Relaxed structures: Cd3Zn2SSe4

One point defect at a time was put into Cd3Zn2SSe4: Zn-on-Cd antisite (next to 4 Se); Cd vacancy (next to 3 S and 1 Se); Zn interstitial. The perfect cell has 30 atoms. Its lattice was held, and the atoms relaxed.

A neutral Zn-on-Cd antisite (next to 4 Se) in Cd3Zn2SSe4 (Cm), 30-atom cell, relaxed in r2SCAN:
30
Lattice="0 -7.1985 0 -6.2341 -3.5992 0 2.078 -1.1997 -17.1375" pbc="T T T"
Se -2.077 -8.399 -14.82
Se -4.156 -4.798 -14.604
Se -0.001 -4.8 -14.604
Cd -4.109 -9.569 -13.623
Cd -2.079 -6.054 -13.623
Cd -0.046 -2.373 -13.623
S -4.144 -9.589 -11.075
S -2.08 -6.014 -11.075
S -0.011 -2.393 -11.075
Cd -4.165 -7.193 -10.184
Cd 0.009 -7.193 -10.195
Cd -2.078 -3.609 -10.195
Se -4.158 -7.197 -7.511
Se 0.002 -7.197 -7.525
Se -2.078 -3.602 -7.525
Zn -2.073 -8.401 -6.756
Zn -4.156 -4.794 -6.75
Zn -0.004 -4.802 -6.75
Se -2.064 -8.406 -4.287
Se -4.156 -4.784 -4.283
Se -0.013 -4.807 -4.283
Zn -4.155 -9.576 -3.523
Zn -2.096 -6.01 -3.523
Zn 0.018 -2.41 -3.523
Se -4.156 -9.48 -1.061
Se -2.18 -6.057 -1.061
Se 0.101 -2.458 -1.06
Zn -4.156 -7.198 -0.176
Cd 0 -7.198 -0.106
Cd -2.078 -3.599 -0.106

A neutral Zn-on-Cd antisite (next to 4 Se) in Cd3Zn2SSe4 (Cm), 30-atom cell, relaxed in PBEsol:
30
Lattice="0 -7.1469 0 -6.1894 -3.5734 0 2.0631 -1.1911 -16.9955" pbc="T T T"
Se -2.062 -8.339 -14.683
Se -4.126 -4.763 -14.48
Se -0.001 -4.765 -14.48
Cd -4.082 -9.503 -13.505
Cd -2.064 -6.007 -13.505
Cd -0.042 -2.358 -13.505
S -4.115 -9.52 -10.982
S -2.065 -5.97 -10.982
S -0.01 -2.377 -10.982
Cd -4.135 -7.142 -10.107
Cd 0.008 -7.142 -10.118
Cd -2.063 -3.583 -10.118
Se -4.128 -7.146 -7.457
Se 0.002 -7.146 -7.47
Se -2.063 -3.576 -7.47
Zn -2.059 -8.341 -6.71
Zn -4.126 -4.76 -6.703
Zn -0.004 -4.767 -6.703
Se -2.049 -8.346 -4.253
Se -0.013 -4.772 -4.248
Se -4.126 -4.75 -4.248
Zn -4.125 -9.509 -3.495
Zn -2.08 -5.967 -3.495
Zn 0.017 -2.392 -3.495
Se -4.127 -9.414 -1.046
Se -2.163 -6.013 -1.046
Se 0.098 -2.439 -1.046
Zn -4.127 -7.147 -0.161
Cd 0 -7.146 -0.102
Cd -2.064 -3.573 -0.102

A neutral Cd vacancy (next to 3 S and 1 Se) in Cd3Zn2SSe4 (Cm), 30-atom cell, spin-polarized, relaxed in r2SCAN:
29
Lattice="0 -7.1985 0 -6.2341 -3.5992 0 2.078 -1.1997 -17.1375" pbc="T T T"
Se -2.076 -8.4 -14.587
Se -4.159 -4.787 -14.579
Se -0.012 -4.803 -14.579
Cd -4.158 -9.579 -13.435
Cd -2.095 -6.006 -13.435
Cd 0.007 -2.403 -13.44
S -4.157 -9.505 -10.966
S -2.159 -6.044 -10.966
S 0.076 -2.444 -10.972
Cd -0.001 -7.199 -10.334
Cd -2.078 -3.598 -10.334
Se 0.001 -7.199 -7.583
Se -2.077 -3.6 -7.583
Se -4.154 -7.2 -7.444
Zn -2.044 -8.418 -6.851
Zn -4.155 -4.763 -6.854
Zn -0.03 -4.818 -6.854
Se -2.08 -8.397 -4.352
Se -4.154 -4.807 -4.354
Se 0.008 -4.796 -4.354
Zn -4.153 -9.599 -3.605
Zn -2.076 -6.001 -3.605
Zn 0.003 -2.401 -3.599
Se -4.156 -9.602 -1.148
Se -2.074 -5.997 -1.148
Se -0.002 -2.398 -1.14
Cd -4.152 -7.201 -0.078
Cd 0.001 -7.196 -0.069
Cd -2.08 -3.601 -0.069

A neutral Cd vacancy (next to 3 S and 1 Se) in Cd3Zn2SSe4 (Cm), 30-atom cell, spin-polarized, relaxed in PBEsol:
29
Lattice="0 -7.1469 0 -6.1894 -3.5734 0 2.0631 -1.1911 -16.9955" pbc="T T T"
Se -2.064 -8.338 -14.449
Se -4.126 -4.761 -14.445
Se -0.003 -4.766 -14.445
Cd -4.126 -9.524 -13.311
Cd -2.068 -5.958 -13.311
Cd 0.002 -2.383 -13.316
S -4.123 -9.438 -10.861
S -2.141 -6.004 -10.861
S 0.076 -2.426 -10.866
Cd 0.004 -7.147 -10.212
Cd -2.061 -3.577 -10.212
Se -4.127 -7.147 -7.542
Se 0 -7.147 -7.501
Se -2.063 -3.573 -7.501
Zn -2.093 -8.321 -6.823
Zn -4.126 -4.798 -6.824
Zn 0.029 -4.748 -6.824
Se -2.066 -8.337 -4.321
Se -4.126 -4.769 -4.322
Se 0.004 -4.762 -4.322
Zn -4.125 -9.529 -3.589
Zn -2.063 -5.957 -3.589
Zn 0.001 -2.383 -3.586
Se -4.127 -9.531 -1.128
Se -2.062 -5.954 -1.128
Se -0.002 -2.381 -1.125
Cd -4.125 -7.148 -0.063
Cd -0.001 -7.145 -0.058
Cd -2.065 -3.574 -0.058

A neutral Zn interstitial in Cd3Zn2SSe4 (Cm), 30-atom cell, relaxed in r2SCAN:
31
Lattice="0 -7.1985 0 -6.2341 -3.5992 0 2.078 -1.1997 -17.1375" pbc="T T T"
Zn -2.073 -6.002 -15.98
Se -2.082 -8.385 -14.541
Se -4.148 -4.803 -14.532
Se -0.014 -4.802 -14.541
Cd -4.161 -9.595 -13.511
Cd -0.005 -2.397 -13.511
Cd -2.081 -5.997 -13.269
S -4.154 -9.593 -10.992
S -0.004 -2.404 -10.992
S -2.071 -6.003 -10.835
Cd -4.197 -7.216 -10.123
Cd 0.053 -7.229 -10.123
Cd -2.083 -3.555 -10.123
Se -4.162 -7.19 -7.506
Se 0.011 -7.205 -7.506
Se -2.088 -3.599 -7.506
Zn -2.08 -8.395 -6.824
Zn -4.156 -4.799 -6.755
Zn -0.003 -4.799 -6.824
Se -2.078 -8.396 -4.406
Se -0.002 -4.8 -4.406
Se -4.154 -4.8 -4.319
Zn -4.156 -9.564 -3.686
Zn -2.047 -6.016 -3.677
Zn -0.03 -2.417 -3.686
Se -4.156 -9.473 -1.268
Se -1.964 -6.064 -1.259
Se -0.108 -2.463 -1.268
Cd -4.156 -7.099 -0.244
Cd -6.141 -3.653 -0.235
Cd -2.164 -3.649 -0.244

A neutral Zn interstitial in Cd3Zn2SSe4 (Cm), 30-atom cell, relaxed in PBEsol:
31
Lattice="0 -7.1469 0 -6.1894 -3.5734 0 2.0631 -1.1911 -16.9955" pbc="T T T"
Zn -2.059 -5.958 -15.93
Se -2.068 -8.347 -14.426
Se -4.138 -4.758 -14.421
Se 0.005 -4.756 -14.426
Cd -4.131 -9.527 -13.381
Cd -0.005 -2.379 -13.381
Cd -2.066 -5.954 -13.226
S -4.124 -9.525 -10.889
S -0.002 -2.387 -10.889
S -2.056 -5.96 -10.797
Cd -4.152 -7.159 -10.053
Cd 0.038 -7.169 -10.054
Cd -2.066 -3.545 -10.053
Se 0.006 -7.151 -7.45
Se -4.13 -7.139 -7.45
Se -2.072 -3.575 -7.45
Zn -2.065 -8.336 -6.772
Zn -0.002 -4.764 -6.772
Zn -4.128 -4.764 -6.714
Se -2.063 -8.336 -4.355
Se -0.001 -4.766 -4.355
Se -4.125 -4.766 -4.286
Zn -4.126 -9.5 -3.649
Zn -2.038 -5.97 -3.643
Zn -0.025 -2.397 -3.649
Se -4.125 -9.465 -1.232
Se -2.003 -5.99 -1.227
Se -0.055 -2.415 -1.232
Cd 0.021 -7.159 -0.19
Cd -4.126 -7.13 -0.197
Cd -2.078 -3.582 -0.197
